Relaxed structures from a DFT study of Pd on C's site in SiC (F-43m)

They can include metastable forms, forms that only their symmetry keeps from distorting, and reference structures, such as a clean host or a free molecule. Many lattices were held, and may come from another functional.

A supercell with the defect (31 C, 1 Pd and 32 Si atoms, charge +2), relaxed in r2SCAN:
64
Lattice="0 8.7081 0 -8.7081 0 0 0 0 8.7081" pbc="T T T"
Si -4.338 0 -0.001
Si -2.194 2.178 -0.001
Si -0.001 4.371 -0.001
Si -6.531 6.515 -0.001
Pd -7.62 1.09 1.088
C -3.266 1.089 1.088
C -5.411 3.298 1.097
C -1.121 3.298 1.08
C -7.62 5.443 1.088
C -3.266 5.443 1.089
C -5.411 7.588 1.08
C -1.121 7.588 1.097
Si -2.194 0 2.178
Si -4.338 2.178 2.178
Si -6.531 4.371 2.178
Si -2.203 4.381 2.19
Si -4.328 6.506 2.19
Si -0.001 6.515 2.178
Si -0.194 2.372 2.371
Si -6.338 8.515 2.371
C -5.411 1.098 3.298
C -1.121 1.081 3.298
C -7.611 3.298 3.298
C -3.268 3.269 3.269
C -5.44 5.441 3.269
C -1.092 5.446 3.269
C -7.628 7.588 3.298
C -3.263 7.617 3.269
Si -0.001 0 4.37
Si -6.531 2.178 4.37
Si -2.203 2.19 4.38
Si -4.352 4.358 4.357
Si -0.013 4.381 4.38
Si -6.519 6.506 4.38
Si -2.18 6.529 4.357
Si -4.328 8.696 4.38
C -7.62 1.089 5.443
C -3.266 1.089 5.443
C -5.44 3.269 5.44
C -1.092 3.269 5.445
C -7.62 5.443 5.443
C -3.266 5.443 5.443
C -5.44 7.617 5.445
C -1.092 7.617 5.44
Si -6.531 0 6.515
Si -4.328 2.19 6.505
Si -0.001 2.178 6.515
Si -6.519 4.381 6.505
Si -2.18 4.357 6.528
Si -4.352 6.529 6.528
Si -0.013 6.506 6.505
Si -2.203 8.696 6.505
C -5.411 1.081 7.587
C -1.121 1.098 7.588
C -7.628 3.298 7.588
C -3.263 3.269 7.616
C -5.44 5.446 7.616
C -1.092 5.441 7.616
C -7.611 7.588 7.588
C -3.268 7.617 7.616
Si -6.336 2.372 8.513
Si -0.195 8.514 8.514
Si -4.328 4.381 8.695
Si -2.203 6.506 8.695

A supercell with the defect (107 C, 1 Pd and 108 Si atoms, charge +2), relaxed in r2SCAN:
216
Lattice="0 13.0622 0 -13.0622 0 0 0 0 13.0622" pbc="T T T"
Pd -11.978 1.085 1.092
C -7.615 1.088 1.089
C -3.27 1.089 1.089
C -9.761 3.301 1.095
C -5.443 3.268 1.089
C -1.125 3.303 1.081
C -11.974 5.447 1.089
C -7.606 5.457 1.092
C -3.28 5.457 1.084
C -9.794 7.62 1.089
C -5.443 7.619 1.088
C -1.091 7.62 1.089
C -11.974 9.792 1.089
C -7.605 9.782 1.084
C -3.28 9.782 1.092
C -9.759 11.937 1.081
C -1.125 11.937 1.095
C -5.443 11.971 1.089
Si -2.203 -0.001 2.178
Si -8.682 2.179 2.178
Si -4.361 2.181 2.18
Si -10.883 4.381 2.178
Si -6.525 4.36 2.18
Si -2.218 4.395 2.191
Si -8.703 6.537 2.18
Si -4.362 6.54 2.181
Si -0.003 6.539 2.18
Si -10.882 8.701 2.18
Si -6.523 8.7 2.181
Si -2.182 8.703 2.18
Si -8.667 10.844 2.191
Si -4.36 10.88 2.18
Si -0.001 10.859 2.178
Si -6.524 13.059 2.18
Si -0.2 2.379 2.377
Si -10.683 12.862 2.377
C -9.759 1.096 3.302
C -5.443 1.088 3.268
C -1.125 1.082 3.302
C -11.966 3.303 3.302
C -7.616 3.268 3.268
C -3.274 3.271 3.272
C -9.794 5.446 3.268
C -5.444 5.446 3.268
C -1.094 5.451 3.271
C -11.974 7.62 3.268
C -7.616 7.619 3.268
C -3.269 7.62 3.268
C -9.792 9.788 3.272
C -5.442 9.793 3.268
C -1.091 9.793 3.268
C -11.98 11.937 3.302
C -7.611 11.968 3.271
C -3.269 11.971 3.268
Si -0.001 -0.001 4.38
Si -10.883 2.179 4.38
Si -6.525 2.181 4.359
Si -2.218 2.189 4.395
Si -8.705 4.358 4.357
Si -4.362 4.363 4.363
Si -0.014 4.395 4.395
Si -10.882 6.537 4.359
Si -6.53 6.532 4.358
Si -2.186 6.54 4.363
Si -8.7 8.7 4.363
Si -4.355 8.707 4.358
Si -0.003 8.703 4.359
Si -10.873 10.844 4.395
Si -6.522 10.877 4.363
Si -2.18 10.882 4.357
Si -8.667 13.048 4.395
Si -4.36 13.059 4.359
C -11.974 1.089 5.447
C -9.794 3.268 5.446
C -5.443 3.268 5.446
C -7.619 5.443 5.443
C -3.268 5.445 5.445
C -9.794 7.619 5.446
C -5.443 7.619 5.444
C -1.091 7.62 5.446
C -7.617 9.794 5.445
C -3.266 9.796 5.443
C -5.442 11.971 5.446
C -1.091 11.971 5.446
C -7.605 1.093 5.457
C -3.28 1.085 5.457
C -1.095 3.271 5.451
C -11.97 5.457 5.457
C -11.977 9.782 5.457
C -9.792 11.968 5.451
Si -8.703 2.181 6.537
Si -4.362 2.181 6.539
Si -0.003 2.181 6.538
Si -10.882 4.359 6.537
Si -6.53 4.359 6.532
Si -2.186 4.363 6.539
Si -8.704 6.532 6.532
Si -4.357 6.534 6.534
Si -0.004 6.54 6.539
Si -10.882 8.7 6.539
Si -6.528 8.706 6.534
Si -2.181 8.707 6.532
Si -8.7 10.877 6.539
Si -4.355 10.881 6.532
Si -0.003 10.88 6.537
Si -10.882 13.059 6.538
Si -6.523 13.058 6.539
Si -2.182 13.059 6.537
C -9.794 1.088 7.62
C -5.443 1.089 7.62
C -1.091 1.088 7.62
C -11.974 3.268 7.62
C -7.617 3.268 7.619
C -3.269 3.268 7.62
C -9.794 5.446 7.619
C -5.443 5.444 7.62
C -1.091 5.446 7.621
C -11.973 7.619 7.62
C -7.618 7.619 7.62
C -3.267 7.619 7.62
C -9.794 9.793 7.62
C -5.443 9.795 7.62
C -1.091 9.793 7.619
C -11.974 11.971 7.62
C -7.616 11.971 7.621
C -3.269 11.971 7.619
Si -10.882 2.181 8.701
Si -6.523 2.181 8.7
Si -2.182 2.181 8.702
Si -8.699 4.363 8.7
Si -4.355 4.359 8.707
Si -0.003 4.36 8.702
Si -10.881 6.539 8.7
Si -6.528 6.534 8.706
Si -2.181 6.532 8.707
Si -8.704 8.707 8.707
Si -4.357 8.706 8.705
Si -0.004 8.7 8.7
Si -10.882 10.88 8.702
Si -6.53 10.881 8.707
Si -2.186 10.877 8.7
Si -8.703 13.06 8.702
Si -4.362 13.058 8.7
Si -0.003 13.059 8.701
C -11.974 1.088 9.792
C -7.606 1.085 9.783
C -3.28 1.093 9.782
C -9.791 3.271 9.789
C -5.442 3.268 9.794
C -1.091 3.268 9.793
C -7.617 5.445 9.794
C -3.266 5.443 9.796
C -11.977 5.457 9.783
C -9.794 7.62 9.794
C -5.443 7.619 9.795
C -1.091 7.619 9.794
C -11.97 9.782 9.782
C -7.619 9.796 9.796
C -3.268 9.794 9.794
C -9.794 11.971 9.793
C -5.444 11.971 9.794
C -1.094 11.968 9.788
Si -8.668 2.19 10.845
Si -10.872 4.394 10.845
Si -0.014 10.844 10.844
Si -2.218 13.048 10.844
Si -10.883 -0.001 10.859
Si -4.36 2.181 10.88
Si -0.001 2.179 10.859
Si -6.523 4.363 10.877
Si -2.18 4.358 10.882
Si -8.699 6.539 10.877
Si -4.355 6.532 10.881
Si -0.003 6.537 10.88
Si -10.882 8.702 10.88
Si -6.53 8.707 10.881
Si -2.186 8.7 10.877
Si -8.705 10.882 10.882
Si -4.362 10.877 10.877
Si -6.525 13.06 10.88
C -9.761 1.082 11.938
C -1.125 1.096 11.936
C -11.98 3.301 11.938
C -11.966 11.937 11.936
C -5.443 1.088 11.971
C -7.612 3.271 11.968
C -3.269 3.268 11.971
C -5.442 5.446 11.971
C -1.091 5.446 11.971
C -9.791 5.45 11.968
C -11.974 7.62 11.971
C -7.617 7.62 11.971
C -3.269 7.619 11.971
C -9.794 9.793 11.971
C -5.443 9.793 11.971
C -1.095 9.788 11.969
C -7.616 11.971 11.971
C -3.274 11.968 11.969
Si -10.689 2.373 12.866
Si -0.2 12.862 12.86
Si -8.668 4.394 13.049
Si -2.218 10.844 13.05
Si -8.682 -0.001 13.06
Si -6.523 2.181 13.059
Si -2.203 2.179 13.06
Si -4.36 4.359 13.059
Si -0.001 4.381 13.06
Si -10.882 6.539 13.059
Si -6.523 6.539 13.058
Si -2.182 6.537 13.059
Si -8.703 8.702 13.059
Si -4.362 8.7 13.059
Si -0.003 8.701 13.059
Si -10.883 10.859 13.06
Si -6.525 10.88 13.059
Si -4.361 13.059 13.059

A supercell with the defect (31 C, 1 Pd and 32 Si atoms, charge +2), relaxed in HSE06 with r2SCAN's correction to the forces for the k-mesh:
64
Lattice="0 8.6873 0 -8.6873 0 0 0 0 8.6873" pbc="T T T"
Pd -7.599 1.089 1.083
C -3.259 1.085 1.087
C -5.399 3.289 1.096
C -1.118 3.288 1.078
C -7.602 5.429 1.087
C -3.259 5.429 1.087
C -5.4 7.57 1.078
C -1.119 7.568 1.096
Si -2.187 0 2.172
Si -4.327 2.173 2.172
Si -6.514 4.361 2.172
Si -2.197 4.37 2.183
Si -4.317 6.491 2.183
Si 0 6.5 2.172
Si -0.195 2.367 2.367
Si -6.32 8.493 2.367
C -5.4 1.094 3.29
C -1.119 1.076 3.291
C -7.593 3.288 3.29
C -3.261 3.26 3.262
C -5.428 5.427 3.262
C -1.09 5.43 3.262
C -7.612 7.568 3.291
C -3.257 7.597 3.262
Si -4.34 4.347 4.345
Si -2.174 6.514 4.346
Si 0 0 4.359
Si -6.514 2.173 4.358
Si -2.197 2.185 4.369
Si -0.011 4.37 4.368
Si -6.503 6.49 4.369
Si -4.317 8.676 4.368
C -7.602 1.085 5.43
C -3.259 1.085 5.43
C -5.428 3.26 5.428
C -1.09 3.26 5.433
C -7.603 5.429 5.43
C -3.259 5.429 5.431
C -5.428 7.597 5.433
C -1.09 7.597 5.429
Si -6.514 0 6.499
Si -4.316 2.185 6.488
Si 0 2.173 6.499
Si -2.174 4.347 6.512
Si -6.502 4.371 6.488
Si -4.34 6.514 6.512
Si -0.011 6.491 6.489
Si -2.197 8.676 6.489
C -5.399 1.076 7.571
C -1.118 1.094 7.572
C -7.611 3.289 7.571
C -3.256 3.26 7.599
C -5.428 5.431 7.599
C -1.09 5.427 7.6
C -7.593 7.569 7.572
C -3.261 7.597 7.6
Si -6.315 2.372 8.487
Si -0.195 8.492 8.492
Si -4.327 0 8.686
Si -2.187 2.173 8.686
Si -4.316 4.371 8.674
Si 0 4.361 8.686
Si -6.514 6.501 8.686
Si -2.197 6.49 8.675

A supercell with the defect (31 C, 1 Pd and 32 Si atoms, charge +2), relaxed in PBEsol with r2SCAN's correction to the forces for the k-mesh:
64
Lattice="0 8.7165 0 -8.7165 0 0 0 0 8.7165" pbc="T T T"
Pd -7.627 1.09 1.089
C -3.269 1.089 1.09
C -5.416 3.3 1.101
C -1.123 3.3 1.08
C -7.628 5.447 1.09
C -3.27 5.447 1.091
C -5.416 7.594 1.08
C -1.123 7.593 1.102
Si -2.194 0 2.179
Si -4.341 2.18 2.179
Si -6.536 4.376 2.179
Si -2.204 4.385 2.192
Si -4.332 6.513 2.192
Si 0 6.522 2.179
Si -0.195 2.375 2.374
Si -6.341 8.522 2.374
C -5.416 1.1 3.302
C -1.123 1.077 3.303
C -7.617 3.3 3.302
C -3.272 3.271 3.273
C -5.446 5.445 3.273
C -1.094 5.449 3.273
C -7.639 7.593 3.302
C -3.268 7.623 3.273
Si 0 0 4.374
Si -6.536 2.181 4.373
Si -2.204 2.193 4.383
Si -4.354 4.362 4.36
Si -0.013 4.385 4.383
Si -6.524 6.513 4.383
Si -2.181 6.535 4.36
Si -4.332 8.704 4.383
C -7.628 1.089 5.449
C -3.27 1.088 5.449
C -5.446 3.271 5.447
C -7.628 5.447 5.449
C -3.27 5.447 5.449
C -1.094 7.623 5.447
C -1.094 3.271 5.451
C -5.446 7.623 5.451
Si -6.536 0 6.52
Si -4.331 2.193 6.51
Si 0 2.18 6.52
Si -6.523 4.385 6.51
Si -2.181 4.362 6.534
Si -4.354 6.536 6.534
Si -0.013 6.513 6.511
Si -2.204 8.704 6.511
C -5.416 1.078 7.595
C -1.123 1.1 7.595
C -7.639 3.3 7.595
C -3.268 3.271 7.625
C -5.446 5.449 7.625
C -1.094 5.445 7.625
C -7.617 7.594 7.595
C -3.272 7.623 7.625
Si -6.339 2.377 8.519
Si -0.195 8.521 8.52
Si -4.341 0 8.715
Si -2.194 2.181 8.715
Si -4.331 4.385 8.702
Si 0 4.376 8.715
Si -6.536 6.522 8.715
Si -2.204 6.513 8.703
